Relaxed structures: InGa4P4Sb

Biaxial strain was applied to InGa4P4Sb in the (001) plane. Positive strain is tensile. Indices refer to the conventional cell of the ordered crystal (Imm2). The atoms and the rest of the lattice relaxed, so that the only stress is the imposed one.

InGa4P4Sb (Imm2), relaxed in PBEsol (VASP):
{"group": "Imm2", "cell": {"a": 3.972, "b": 20.142, "c": 5.622}, "sites": [["Ga", "4d", 0, 0.2026, 0.0073], ["Ga", "4d", 0, 0.3864, 0.0095], ["In", "2a", 0, 0, 0.9541], ["P", "4d", 0, 0.1114, 0.743], ["P", "4d", 0, 0.2956, 0.7459], ["Sb", "2b", 0, 0.5, 0.7844]]}

InGa4P4Sb (Imm2), -2% biaxial strain in the (001) plane, relaxed in HSE06 (VASP):
{"group": "Imm2", "cell": {"a": 3.91, "b": 19.816, "c": 5.748}, "sites": [["Ga", "4d", 0, 0.2025, 0.0075], ["Ga", "4d", 0, 0.3869, 0.0094], ["In", "2a", 0, 0, 0.9552], ["P", "4d", 0, 0.1114, 0.743], ["P", "4d", 0, 0.2958, 0.7466], ["Sb", "2b", 0, 0.5, 0.7818]]}

InGa4P4Sb (Imm2), -2% biaxial strain in the (001) plane, relaxed in PBEsol (VASP):
{"group": "Imm2", "cell": {"a": 3.893, "b": 19.739, "c": 5.728}, "sites": [["Ga", "4d", 0, 0.2026, 0.008], ["Ga", "4d", 0, 0.3864, 0.0095], ["In", "2a", 0, 0, 0.9536], ["P", "4d", 0, 0.1117, 0.7429], ["P", "4d", 0, 0.2956, 0.7462], ["Sb", "2b", 0, 0.5, 0.7833]]}

InGa4P4Sb (Imm2), -2% biaxial strain in the (001) plane, relaxed in r2SCAN (VASP):
{"group": "Imm2", "cell": {"a": 3.907, "b": 19.814, "c": 5.741}, "sites": [["Ga", "4d", 0, 0.2027, 0.0073], ["Ga", "4d", 0, 0.3866, 0.0095], ["In", "2a", 0, 0, 0.9545], ["P", "4d", 0, 0.1118, 0.7429], ["P", "4d", 0, 0.2958, 0.7464], ["Sb", "2b", 0, 0.5, 0.7832]]}

InGa4P4Sb (Imm2), -1% biaxial strain in the (001) plane, relaxed in HSE06 (VASP):
{"group": "Imm2", "cell": {"a": 3.949, "b": 20.018, "c": 5.698}, "sites": [["Ga", "4d", 0, 0.2025, 0.9928], ["Ga", "4d", 0, 0.3869, 0.9906], ["In", "2a", 0, 0, 0.0446], ["P", "4d", 0, 0.1113, 0.257], ["P", "4d", 0, 0.2958, 0.2535], ["Sb", "2b", 0, 0.5, 0.2178]]}

InGa4P4Sb (Imm2), -1% biaxial strain in the (001) plane, relaxed in PBEsol (VASP):
{"group": "Imm2", "cell": {"a": 3.933, "b": 19.94, "c": 5.675}, "sites": [["Ga", "4d", 0, 0.2026, 0.0076], ["Ga", "4d", 0, 0.3864, 0.0095], ["In", "2a", 0, 0, 0.954], ["P", "4d", 0, 0.1116, 0.743], ["P", "4d", 0, 0.2956, 0.746], ["Sb", "2b", 0, 0.5, 0.7839]]}

InGa4P4Sb (Imm2), -1% biaxial strain in the (001) plane, relaxed in r2SCAN (VASP):
{"group": "Imm2", "cell": {"a": 3.947, "b": 20.016, "c": 5.692}, "sites": [["Ga", "4d", 0, 0.2027, 0.0071], ["Ga", "4d", 0, 0.3867, 0.0095], ["In", "2a", 0, 0, 0.9545], ["P", "4d", 0, 0.1116, 0.743], ["P", "4d", 0, 0.2958, 0.7464], ["Sb", "2b", 0, 0.5, 0.7834]]}

InGa4P4Sb (Imm2), +1% biaxial strain in the (001) plane, relaxed in PBEsol (VASP):
{"group": "Imm2", "cell": {"a": 4.012, "b": 20.343, "c": 5.569}, "sites": [["Ga", "4d", 0, 0.2026, 0.0069], ["Ga", "4d", 0, 0.3864, 0.0096], ["In", "2a", 0, 0, 0.9543], ["P", "4d", 0, 0.1113, 0.7431], ["P", "4d", 0, 0.2956, 0.7457], ["Sb", "2b", 0, 0.5, 0.7852]]}

InGa4P4Sb (Imm2), +1% biaxial strain in the (001) plane, relaxed in r2SCAN (VASP):
{"group": "Imm2", "cell": {"a": 4.027, "b": 20.42, "c": 5.59}, "sites": [["Ga", "4d", 0, 0.2027, 0.0065], ["Ga", "4d", 0, 0.3866, 0.0095], ["In", "2a", 0, 0, 0.955], ["P", "4d", 0, 0.1114, 0.7431], ["P", "4d", 0, 0.2958, 0.7461], ["Sb", "2b", 0, 0.5, 0.7845]]}

InGa4P4Sb (Imm2), +2% biaxial strain in the (001) plane, relaxed in HSE06 (VASP):
{"group": "Imm2", "cell": {"a": 4.069, "b": 20.625, "c": 5.548}, "sites": [["Ga", "4d", 0, 0.2026, 0.0061], ["Ga", "4d", 0, 0.3868, 0.0096], ["In", "2a", 0, 0, 0.9562], ["P", "4d", 0, 0.1109, 0.7433], ["P", "4d", 0, 0.2958, 0.7461], ["Sb", "2b", 0, 0.5, 0.7839]]}

InGa4P4Sb (Imm2), +2% biaxial strain in the (001) plane, relaxed in PBEsol (VASP):
{"group": "Imm2", "cell": {"a": 4.052, "b": 20.544, "c": 5.514}, "sites": [["Ga", "4d", 0, 0.2026, 0.9935], ["Ga", "4d", 0, 0.3864, 0.9904], ["In", "2a", 0, 0, 0.0454], ["P", "4d", 0, 0.1112, 0.2569], ["P", "4d", 0, 0.2956, 0.2546], ["Sb", "2b", 0, 0.5, 0.214]]}

InGa4P4Sb (Imm2), +2% biaxial strain in the (001) plane, relaxed in r2SCAN (VASP):
{"group": "Imm2", "cell": {"a": 4.066, "b": 20.623, "c": 5.539}, "sites": [["Ga", "4d", 0, 0.2027, 0.0061], ["Ga", "4d", 0, 0.3865, 0.0096], ["In", "2a", 0, 0, 0.9555], ["P", "4d", 0, 0.1113, 0.7431], ["P", "4d", 0, 0.2958, 0.7459], ["Sb", "2b", 0, 0.5, 0.7853]]}

InGa4P4Sb (Imm2), +2% biaxial strain in the (001) plane, other dimensions held, relaxed in HSE06 (VASP):
{"group": "Imm2", "cell": {"a": 4.069, "b": 20.625, "c": 5.649}, "sites": [["Ga", "4d", 0, 0.2025, 0.0057], ["Ga", "4d", 0, 0.3869, 0.0096], ["In", "2a", 0, 0, 0.9574], ["P", "4d", 0, 0.1109, 0.7432], ["P", "4d", 0, 0.2959, 0.7465], ["Sb", "2b", 0, 0.5, 0.7825]]}

InGa4P4Sb (Imm2), +2% biaxial strain in the (001) plane, other dimensions held, relaxed in PBEsol (VASP):
{"group": "Imm2", "cell": {"a": 4.052, "b": 20.544, "c": 5.622}, "sites": [["Ga", "4d", 0, 0.2026, 0.9938], ["Ga", "4d", 0, 0.3865, 0.9904], ["In", "2a", 0, 0, 0.0442], ["P", "4d", 0, 0.1111, 0.2569], ["P", "4d", 0, 0.2957, 0.254], ["Sb", "2b", 0, 0.5, 0.2155]]}

InGa4P4Sb (Imm2), +2% biaxial strain in the (001) plane, other dimensions held, relaxed in r2SCAN (VASP):
{"group": "Imm2", "cell": {"a": 4.066, "b": 20.623, "c": 5.645}, "sites": [["Ga", "4d", 0, 0.2026, 0.0057], ["Ga", "4d", 0, 0.3867, 0.0096], ["In", "2a", 0, 0, 0.9567], ["P", "4d", 0, 0.1112, 0.7431], ["P", "4d", 0, 0.2959, 0.7464], ["Sb", "2b", 0, 0.5, 0.7838]]}
